Relaxed structures: Y3Sc2AlN6

In Y3Sc2AlN6, one Sc atom in 6 (site 2 of 2) was replaced by Ti or Pb. All runs used one cell of 36 atoms, in which the atoms and the lattice relaxed.

Y3Sc2AlN6 (P3m1), relaxed in PBE (VASP):
{"group": "P3m1", "cell": {"a": 3.3, "c": 16.047}, "sites": [["Al", "1c", "2/3", "1/3", 0.1605], ["N", "1a", 0, 0, 0.2296], ["N", "1a", 0, 0, 0.7501], ["N", "1b", "1/3", "2/3", 0.0901], ["N", "1b", "1/3", "2/3", 0.5893], ["N", "1c", "2/3", "1/3", 0.409], ["N", "1c", "2/3", "1/3", 0.9302], ["Sc", "1a", 0, 0, 0.0114], ["Sc", "1c", "2/3", "1/3", 0.6702], ["Y", "1a", 0, 0, 0.4998], ["Y", "1b", "1/3", "2/3", 0.3189], ["Y", "1b", "1/3", "2/3", 0.8407]]}

Ti substituting for Sc (site 2 of 2) in Y3Sc2AlN6 (P3m1), 1 in 6, relaxed in PBE (VASP):
{"group": "P31m", "cell": {"a": 5.685, "c": 16.004}, "sites": [["Al", "1a", 0, 0, 0.1604], ["Al", "2b", "1/3", "2/3", 0.1605], ["N", "1a", 0, 0, 0.4111], ["N", "1a", 0, 0, 0.9285], ["N", "2b", "1/3", "2/3", 0.4103], ["N", "2b", "1/3", "2/3", 0.9292], ["N", "3c", 0, 0.3217, 0.593], ["N", "3c", 0, 0.3332, 0.0899], ["N", "3c", 0, 0.6667, 0.2297], ["N", "3c", 0, 0.678, 0.747], ["Sc", "2b", "1/3", "2/3", 0.67], ["Sc", "3c", 0, 0.6666, 0.0106], ["Ti", "1a", 0, 0, 0.6698], ["Y", "3c", 0, 0.3333, 0.3197], ["Y", "3c", 0, 0.3337, 0.8395], ["Y", "3c", 0, 0.6661, 0.5007]]}

Pb substituting for Sc (site 2 of 2) in Y3Sc2AlN6 (P3m1), 1 in 6, spin-polarized, relaxed in PBE (VASP):
{"group": "P31m", "cell": {"a": 5.761, "c": 16.103}, "sites": [["Al", "1a", 0, 0, 0.1604], ["Al", "2b", "1/3", "2/3", 0.1607], ["N", "1a", 0, 0, 0.4082], ["N", "1a", 0, 0, 0.9307], ["N", "2b", "1/3", "2/3", 0.4071], ["N", "2b", "1/3", "2/3", 0.9321], ["N", "3c", 0, 0.333, 0.0906], ["N", "3c", 0, 0.356, 0.5854], ["N", "3c", 0, 0.6437, 0.7542], ["N", "3c", 0, 0.6665, 0.2294], ["Pb", "1a", 0, 0, 0.67], ["Sc", "2b", "1/3", "2/3", 0.6701], ["Sc", "3c", 0, 0.6654, 0.0126], ["Y", "3c", 0, 0.3331, 0.8431], ["Y", "3c", 0, 0.3337, 0.3177], ["Y", "3c", 0, 0.6669, 0.4971]]}
